Crystal record: Lu3Fe4Sn4 (Immm)

The starting structure is that of Tm3Cu4Sn4 (Immm), with Cu replaced by Fe, and Tm replaced by Lu.

VASP relaxed the atoms and the lattice in PBE, with PBE PAW potentials (Fe_pv, Sn_d, Lu_3), a 520 eV cutoff, Gaussian smearing of 0.1 eV and 6×6×6 k-points along the computed cell's own vectors. The spins are collinear and spin–orbit coupling is left out, so no moment has an orbital part. An atom's moment is the part within a sphere round it, so the atoms' moments needn't add up to the cell's. In a test, such moments on V to Ni lay typically 0.2 to 0.4 μB from measured ordered moments. In a test, a search of spin orders like the one below ended with antiparallel spins for three in four known antiferromagnets, and with parallel ones for seven in eight ferromagnets.

Computing times, on virtual CPUs of a shared Intel Xeon server
Method | k-points | Work | Runs | Total CPU time
PBE (VASP) | 6×6×6 | 1 cell of 11 atoms, relaxed | 6 | 15 h
A total includes any relaxation, mostly from another method's geometry, and further runs for band edges, spin states, other properties or references, whose cells and meshes can differ.

A machine-learned potential finds that the relaxed structure, once disturbed, distorts and gains about 8 meV per atom or more. The PBE formation energy is against the pure elements, each relaxed by the same method, and has no fitted corrections. In a test on known compounds, such values lay typically 0.05 eV per atom from measured enthalpies, and over 0.18 in one case of ten. It doesn't show whether the crystal is stable against other compounds.

The crystal is orthorhombic, Immm (No. 71), with a = 4.497 Å, b = 7.044 Å, c = 13.929 Å. These and the sites are of the conventional cell, and the computed one has 11 atoms.

Element | Site | Position | Spin moment in PBE (μB)
Fe | 8l | 0, 0.3258, 0.3192 | 2.29
Sn | 4i | 0, 0, 0.2211 | −0.07
Sn | 4h | 0, 0.2083, 1/2 | −0.02
Lu | 2a | 0, 0, 0 | −0.03
Lu | 4j | 0, 1/2, 0.1291 | −0.10

Property | Method and value
Net spin moment of the 11-atom cell | PBE gives 8.77 μB
Formation energy | PBE gives −0.238 eV/atom
Volume | PBE gives 20.06 Å³ per atom

In PBE the state given has parallel spins, and no gap or one of under 0.1 eV. Its spins started with sizes of 3 μB on Fe. The crystal was first relaxed from a start with parallel spins, and two other patterns of signs were then tried at that geometry. The first state is the one given. The nearest other had antiparallel spins that cancel, and lay 5 meV per atom of Fe above it. So small a difference leaves the true order open. The relaxation kept the symmetry of the atoms and their starting spins. Any distortions of under 0.02 Å were then averaged out.